Relaxed structures: BaSnO2

The amount of In in BaSnO2 was varied, by putting it in place of one Ba atom in cells of 32 and 16 atoms. In each cell the atoms and the lattice relaxed.

BaSnO2 (P4mm), relaxed in PBEsol (VASP):
{"group": "P4mm", "cell": {"a": 4.269, "c": 3.969}, "sites": [["Ba", "1b", 0.5, 0.5, 0.3396], ["O", "2c", 0, 0.5, 0.9374], ["Sn", "1a", 0, 0, 0.7857]]}

In substituting for Ba in BaSnO2 (P4mm), 12.5% In, spin-polarized, relaxed in PBEsol (VASP):
{"group": "I4mm", "cell": {"a": 8.241, "c": 17.443}, "sites": [["Ba", "2a", 0, 0, 0.0544], ["Ba", "2a", 0, 0, 0.5957], ["Ba", "2a", 0, 0, 0.8348], ["Ba", "4b", 0, 0.5, 0.0774], ["Ba", "4b", 0, 0.5, 0.3341], ["In", "2a", 0, 0, 0.3092], ["O", "8d", 0, 0.2372, 0.2463], ["O", "8d", 0, 0.2449, 0.501], ["O", "8d", 0, 0.253, 0.7377], ["O", "8d", 0, 0.2603, 0.9703], ["Sn", "8c", 0.2269, 0.2269, 0.4424], ["Sn", "8c", 0.2452, 0.2452, 0.198]]}

In substituting for Ba in BaSnO2 (P4mm), 25% In, relaxed in PBEsol (VASP):
{"group": "I4mm", "cell": {"a": 8.102, "c": 9.058}, "sites": [["Ba", "2a", 0, 0, 0.5591], ["Ba", "4b", 0, 0.5, 0.0901], ["In", "2a", 0, 0, 0.1717], ["O", "8d", 0, 0.2439, 0.2901], ["O", "8d", 0, 0.248, 0.7475], ["Sn", "8c", 0.2297, 0.2297, 0.8597]]}
